Relaxed structures: Cr2Al

The amount of Mo in Cr2Al was varied, by putting it in place of one Cr atom in cells of 27, 15 and 6 atoms. In each cell the atoms and the lattice relaxed.

Cr2Al (I4/mmm), relaxed in MS0 (VASP):
{"group": "I4/mmm", "cell": {"a": 2.904, "c": 8.749}, "sites": [["Al", "2a", 0, 0, 0], ["Cr", "4e", 0, 0, 0.3137]]}

Cr2Al (I4/mmm), relaxed in HISS (our DFT code):
{"group": "I4/mmm", "cell": {"a": 2.882, "c": 8.737}, "sites": [["Al", "2a", 0, 0, 0], ["Cr", "4e", 0, 0, 0.3135]]}

Mo substituting for Cr in Cr2Al (I4/mmm), 5.56% Mo, relaxed in r2SCAN (our DFT code):
{"group": "I4mm", "cell": {"a": 8.842, "c": 8.663}, "sites": [["Al", "2a", 0, 0, 0.6668], ["Al", "8c", 0.1705, 0.1705, 0.165], ["Al", "8d", 0, 0.3329, 0.6671], ["Cr", "2a", 0, 0, 0.9825], ["Cr", "8c", 0.166, 0.166, 0.8526], ["Cr", "8c", 0.1694, 0.1694, 0.4833], ["Cr", "8d", 0, 0.3341, 0.982], ["Cr", "8d", 0, 0.3354, 0.3522], ["Mo", "2a", 0, 0, 0.3422]]}

Mo substituting for Cr in Cr2Al (I4/mmm), 5.56% Mo, relaxed in PBEsol (our DFT code):
{"group": "I4mm", "cell": {"a": 8.822, "c": 8.6}, "sites": [["Al", "2a", 0, 0, 0.6668], ["Al", "8c", 0.1703, 0.1703, 0.165], ["Al", "8d", 0, 0.3329, 0.6671], ["Cr", "2a", 0, 0, 0.9824], ["Cr", "8c", 0.1661, 0.1661, 0.8525], ["Cr", "8c", 0.1695, 0.1695, 0.4833], ["Cr", "8d", 0, 0.3342, 0.982], ["Cr", "8d", 0, 0.3354, 0.3522], ["Mo", "2a", 0, 0, 0.3423]]}

Mo substituting for Cr in Cr2Al (I4/mmm), 5.56% Mo, relaxed in MS0 (VASP):
{"group": "I4mm", "cell": {"a": 8.771, "c": 8.775}, "sites": [["Al", "2a", 0, 0, 0.6674], ["Al", "8c", 0.1703, 0.1703, 0.1685], ["Al", "8d", 0, 0.3331, 0.6662], ["Cr", "2a", 0, 0, 0.3526], ["Cr", "8c", 0.1658, 0.1658, 0.4795], ["Cr", "8c", 0.17, 0.17, 0.851], ["Cr", "8d", 0, 0.3341, 0.353], ["Cr", "8d", 0, 0.3352, 0.9793], ["Mo", "2a", 0, 0, 0.9896]]}

Mo substituting for Cr in Cr2Al (I4/mmm), 5.56% Mo, relaxed in HSE06 (our DFT code):
{"group": "I4mm", "cell": {"a": 8.76, "c": 8.725}, "sites": [["Al", "2a", 0, 0, 0.6662], ["Al", "8c", 0.1706, 0.1706, 0.1647], ["Al", "8d", 0, 0.333, 0.6672], ["Cr", "2a", 0, 0, 0.9805], ["Cr", "8c", 0.1658, 0.1658, 0.8534], ["Cr", "8c", 0.1697, 0.1697, 0.4822], ["Cr", "8d", 0, 0.3343, 0.9807], ["Cr", "8d", 0, 0.3351, 0.3541], ["Mo", "2a", 0, 0, 0.3441]]}

Mo substituting for Cr in Cr2Al (I4/mmm), 10% Mo, relaxed in r2SCAN (our DFT code):
{"group": "I4", "cell": {"a": 6.624, "c": 8.678}, "sites": [["Al", "2a", 0, 0, 0.5995], ["Al", "8c", 0.1031, 0.3075, 0.1014], ["Cr", "2a", 0, 0, 0.2831], ["Cr", "8c", 0.0988, 0.2984, 0.4133], ["Cr", "8c", 0.1028, 0.3048, 0.7836], ["Mo", "2a", 0, 0, 0.9242]]}

Mo substituting for Cr in Cr2Al (I4/mmm), 10% Mo, relaxed in PBEsol (our DFT code):
{"group": "I4", "cell": {"a": 6.607, "c": 8.615}, "sites": [["Al", "2a", 0, 0, 0.5995], ["Al", "8c", 0.1031, 0.307, 0.1014], ["Cr", "2a", 0, 0, 0.283], ["Cr", "8c", 0.0987, 0.2986, 0.4134], ["Cr", "8c", 0.1026, 0.3049, 0.7835], ["Mo", "2a", 0, 0, 0.9243]]}

Mo substituting for Cr in Cr2Al (I4/mmm), 10% Mo, relaxed in MS0 (VASP):
{"group": "I4", "cell": {"a": 6.574, "c": 8.782}, "sites": [["Al", "2a", 0, 0, 0.6002], ["Al", "8c", 0.1033, 0.3077, 0.1015], ["Cr", "2a", 0, 0, 0.2841], ["Cr", "8c", 0.0991, 0.298, 0.4119], ["Cr", "8c", 0.1033, 0.3057, 0.7847], ["Mo", "2a", 0, 0, 0.9231]]}

Mo substituting for Cr in Cr2Al (I4/mmm), 10% Mo, relaxed in HSE06 (our DFT code):
{"group": "I4", "cell": {"a": 6.565, "c": 8.731}, "sites": [["Al", "2a", 0, 0, 0.5999], ["Al", "8c", 0.1032, 0.3082, 0.1016], ["Cr", "2a", 0, 0, 0.2843], ["Cr", "8c", 0.0992, 0.2978, 0.412], ["Cr", "8c", 0.1034, 0.305, 0.7847], ["Mo", "2a", 0, 0, 0.9225]]}

Mo substituting for Cr in Cr2Al (I4/mmm), 25% Mo, relaxed in r2SCAN (our DFT code):
6
Lattice="3.0057 3.0057 0 3.0051 -3.0051 0 1.5028 1.5028 -4.3859" pbc="T T T"
Al 1.503 1.503 -4.354
Al 4.508 1.503 -4.365
Cr 3.005 0 -2.795
Cr 3.006 3.006 -2.795
Cr 1.503 1.503 -1.656
Mo 4.508 1.503 -1.577

Mo substituting for Cr in Cr2Al (I4/mmm), 25% Mo, relaxed in PBEsol (our DFT code):
6
Lattice="2.9989 2.9989 0 2.9966 -2.9966 0 1.4994 1.4994 -4.3516" pbc="T T T"
Al 1.499 1.499 -4.321
Al 4.497 1.501 -4.334
Cr 2.998 0.001 -2.773
Cr 2.999 2.999 -2.774
Cr 1.499 1.499 -1.64
Mo 4.497 1.501 -1.564

Mo substituting for Cr in Cr2Al (I4/mmm), 25% Mo, relaxed in LDA (Quantum ESPRESSO):
6
Lattice="2.9734 2.9734 0 2.9708 -2.9708 0 1.4867 1.4867 -4.3158" pbc="T T T"
Al 1.487 1.487 -4.284
Al 4.459 1.488 -4.297
Cr 2.972 0.001 -2.75
Cr 2.973 2.973 -2.753
Cr 1.487 1.487 -1.628
Mo 4.459 1.488 -1.551

Mo substituting for Cr in Cr2Al (I4/mmm), 25% Mo, relaxed in MS0 (VASP):
6
Lattice="2.9857 2.9857 0 2.9863 -2.9863 0 1.4929 1.4929 -4.4382" pbc="T T T"
Al 1.493 1.493 -4.404
Al 4.479 1.493 -4.409
Cr 2.986 0 -2.825
Cr 2.986 2.986 -2.82
Cr 1.493 1.493 -1.692
Mo 4.479 1.493 -1.602

Mo substituting for Cr in Cr2Al (I4/mmm), 25% Mo, relaxed in HISS (our DFT code):
6
Lattice="2.9599 2.9599 0 2.9617 -2.9617 0 1.4799 1.4799 -4.4427" pbc="T T T"
Al 1.48 1.48 -4.403
Al 4.441 1.479 -4.407
Cr 2.961 -0.001 -2.826
Cr 2.96 2.96 -2.82
Cr 1.48 1.48 -1.699
Mo 4.441 1.479 -1.616

Mo substituting for Cr in Cr2Al (I4/mmm), 25% Mo, relaxed in HSE06 (our DFT code):
6
Lattice="2.9777 2.9777 0 2.9797 -2.9797 0 1.4889 1.4889 -4.4184" pbc="T T T"
Al 1.489 1.489 -4.383
Al 4.468 1.488 -4.389
Cr 2.979 -0.001 -2.809
Cr 2.978 2.978 -2.807
Cr 1.489 1.489 -1.685
Mo 4.468 1.488 -1.601
